Relaxed structures: Ga2Al2N3P

In Ga2Al2N3P, one N atom in 12 (site 3 of 3) was replaced by C or O. All runs used one cell of 32 atoms, in which the atoms and the lattice relaxed.

Ga2Al2N3P (Pm), relaxed in LDA:
{"group": "Pm", "cell": {"a": 5.35, "b": 3.277, "c": 5.77, "beta": 90.59}, "sites": [["Al", "1a", 0.4813, 0, 0.7049], ["Al", "1b", 0.4784, 0.5, 0.1262], ["Ga", "1a", 0.0544, 0, 0.3323], ["Ga", "1b", 0.9845, 0.5, 0.8317], ["N", "1a", 0.1254, 0, 0.6811], ["N", "1b", 0.1322, 0.5, 0.1502], ["N", "1b", 0.6108, 0.5, 0.8308], ["P", "1a", 0.633, 0, 0.3428]]}

O substituting for N (site 3 of 3) in Ga2Al2N3P (Pm), 1 in 12, relaxed in LDA:
32
Lattice="-5.2672 0 -5.8575 5.3327 0 -5.9204 5.2999 -6.5691 -0.0315" pbc="T T T"
Ga 0.419 0 -10.113
P 3.39 -3.288 -9.765
N 6.001 -3.331 -7.834
N 0.701 -3.238 -7.803
Al 2.593 -3.274 -7.646
Al -2.685 0 -7.623
Al 2.56 0 -7.599
O 0.76 0 -7.336
Ga -0.047 -4.907 -6.963
Ga 5.253 -1.663 -6.994
N 3.291 -4.925 -6.898
N -2.009 -1.644 -6.866
N 3.254 -1.638 -6.89
Ga 5.257 -4.857 -6.801
Ga -0.043 -1.712 -6.769
N 0.723 -4.867 -5.16
Al 2.573 -4.9 -5.183
Al 7.881 -4.946 -5.171
Al -2.727 -1.669 -5.152
N 6.023 -1.702 -5.192
Al 2.581 -1.623 -5.14
N 6.023 -4.901 -4.992
N 0.723 -1.668 -4.961
Ga 5.613 -3.244 -3.978
Ga 0.313 -3.325 -3.947
P 3.358 -3.281 -3.876
Ga 0.271 0 -3.935
P 3.446 0 -3.862
P -2.038 0 -3.833
N 0.677 0 -1.924
Al 2.56 -3.295 -1.758
N 3.221 -4.931 -1.001
